Relaxed structures: Au2BrI

Sheets with different numbers of (001) layers were taken from layered Au2BrI, stacked as in the bulk. Each sheet stands free in vacuum, and its atoms and in-plane lattice relaxed.

Au2BrI (P42cm), relaxed in rVV10 (our DFT code):
{"group": "P4_2cm", "cell": {"a": 4.313, "c": 13.1}, "sites": [["Au", "4d", 0.2516, 0.2516, 0.9997], ["Br", "2b", 0.5, 0.5, 0.3431], ["I", "2a", 0, 0, 0.1654]]}

Au2BrI (P42cm), relaxed in optB88-vdW (SIESTA):
{"group": "P4_2cm", "cell": {"a": 4.269, "c": 13.628}, "sites": [["Au", "4d", 0.2508, 0.2508, 0.999], ["Br", "2b", 0.5, 0.5, 0.3459], ["I", "2a", 0, 0, 0.1639]]}

A sheet of Au2BrI (P42cm), 1 layer, relaxed in r2SCAN+D3(BJ) (our DFT code):
4
Lattice="4.212 -0.0919 0 -0.0919 4.212 0 0 0 17.2224" pbc="T T F"
Br 2.06 2.06 6.516
Au 1.032 1.032 8.545
Au 3.088 3.088 8.545
I 0 0 10.719

A sheet of Au2BrI (P42cm), 1 layer, relaxed in rVV10 (our DFT code):
4
Lattice="4.2574 -0.0808 0 -0.0808 4.2574 0 0 0 17.2224" pbc="T T F"
Br 2.088 2.088 6.465
Au 1.045 1.045 8.544
Au 3.132 3.132 8.544
I 0 0 10.772

A sheet of Au2BrI (P42cm), 1 layer, relaxed in optB88-vdW (SIESTA):
4
Lattice="4.2327 0.0425 0 0.0425 4.2327 0 0 0 17.2224" pbc="T T F"
Br 2.138 2.138 6.457
Au 1.07 1.07 8.535
Au 3.206 3.206 8.535
I 0 0 10.798

A sheet of Au2BrI (P42cm), 2 layers, relaxed in r2SCAN+D3(BJ) (our DFT code):
8
Lattice="4.2307 -0.0029 0 -0.0029 4.2307 0 0 0 23.7724" pbc="T T F"
Br 2.114 2.114 6.48
Au 1.065 1.065 8.488
Au 3.163 3.163 8.488
I 0 0 10.621
Br 2.114 2.114 13.164
Au 3.173 1.055 15.154
Au 1.055 3.173 15.154
I 0 0 17.302

A sheet of Au2BrI (P42cm), 2 layers, relaxed in rVV10 (our DFT code):
8
Lattice="4.2852 -0.0015 0 -0.0015 4.2852 0 0 0 23.7724" pbc="T T F"
Br 2.142 2.142 6.462
Au 1.077 1.077 8.518
Au 3.206 3.206 8.518
I 0 0 10.706
Br 2.142 2.142 13.079
Au 3.216 1.068 15.121
Au 1.068 3.216 15.121
I 0 0 17.326

A sheet of Au2BrI (P42cm), 2 layers, relaxed in optB88-vdW (SIESTA):
8
Lattice="4.2436 -0.0005 0 -0.0005 4.2436 0 0 0 23.7724" pbc="T T F"
Br 2.122 2.122 6.299
Au 1.062 1.062 8.385
Au 3.181 3.181 8.385
I 0 0 10.649
Br 2.122 2.122 13.154
Au 3.184 1.059 15.235
Au 1.059 3.184 15.235
I 0 0 17.508

A sheet of Au2BrI (P42cm), 4 layers, relaxed in r2SCAN+D3(BJ) (our DFT code):
16
Lattice="4.2359 -0.0016 0 -0.0016 4.2359 0 0 0 36.8725" pbc="T T F"
Br 2.117 2.117 6.367
Au 1.067 1.067 8.372
Au 3.167 3.167 8.372
I 0 0 10.503
Br 2.117 2.117 13.044
Au 3.173 1.061 15.038
Au 1.061 3.173 15.038
I 0 0 17.175
Br 2.117 2.117 19.709
Au 1.062 1.062 21.703
Au 3.173 3.173 21.703
I 0 0 23.841
Br 2.117 2.117 26.382
Au 3.177 1.057 28.37
Au 1.057 3.177 28.37
I 0 0 30.517

A sheet of Au2BrI (P42cm), 4 layers, relaxed in rVV10 (our DFT code):
16
Lattice="4.3053 -0.0006 0 -0.0006 4.3053 0 0 0 36.8725" pbc="T T F"
Br 2.152 2.152 6.506
Au 1.085 1.085 8.556
Au 3.22 3.22 8.556
I 0 0 10.732
Br 2.152 2.152 13.061
Au 3.226 1.078 15.1
Au 1.078 3.226 15.1
I 0 0 17.285
Br 2.152 2.152 19.6
Au 1.078 1.078 21.638
Au 3.227 3.227 21.638
I 0 0 23.824
Br 2.152 2.152 26.154
Au 3.232 1.073 28.186
Au 1.073 3.232 28.186
I 0 0 30.383

A sheet of Au2BrI (P42cm), 4 layers, relaxed in optB88-vdW (SIESTA):
16
Lattice="4.2603 0.0012 0 0.0012 4.2603 0 0 0 36.8725" pbc="T T F"
Br 2.131 2.131 6.072
Au 1.068 1.068 8.151
Au 3.194 3.194 8.151
I 0 0 10.408
Br 2.131 2.131 12.881
Au 3.196 1.066 14.956
Au 1.066 3.196 14.956
I 0 0 17.218
Br 2.131 2.131 19.687
Au 1.065 1.065 21.763
Au 3.196 3.196 21.763
I 0 0 24.024
Br 2.131 2.131 26.497
Au 3.197 1.064 28.57
Au 1.064 3.197 28.57
I 0 0 30.837
